Crystal record: SbGa2N2As (I-4m2)

This crystal was built from InGa2P2As (I-4m2; itself made from GaP by substitution) by replacing P by N, then replacing In by Sb.

How was it computed?
We optimised the atoms and lattice with plane-wave PBE in VASP, keeping the symmetry.

Computing times, on virtual CPUs of a shared server
Method | k-points | One run
PBE (VASP) | 10×10×10 | 2.6 min on 2 CPUs
One run is the wall time to compute the 6-atom cell from scratch, at fixed geometry with those k-points, plus any analysis of its bands, orbitals and charges, which differs between methods.

A machine-learned potential finds that this structure, once disturbed, distorts and gains at least 95 meV per atom. The density of states is a broadened average over interpolated bands, and can be 20% or more from the value at the Fermi level itself.

What does the calculation predict?
Property | PBE
Formation energy (eV/atom) | 0.268
Volume per atom (Å³) | 17.81
Density of states at E_F (states/eV per atom) | 0.29

It has no band gap in PBE. The machine-learned potential MACE-MPA-0 has no result, as it relaxes the crystal to another structure.

What is known of its stability?
In PBE it is unstable against its elements.

Where are the atoms?
The crystal is tetragonal (I-4m2). Its primitive cell in JSON:
{"lattice_angstrom": [[-3.811, 0.0, 0.0], [0.0, -3.811, 0.0], [1.9055, 1.9055, 7.3557]], "species": ["N", "N", "Ga", "Ga", "As", "Sb"], "fractional": [[0.0781, 0.5781, 0.1562], [0.4219, 0.9219, 0.8438], [0.8524, 0.8524, 0.7048], [0.1476, 0.1476, 0.2952], [0.75, 0.25, 0.5], [0.5, 0.5, 0.0]]}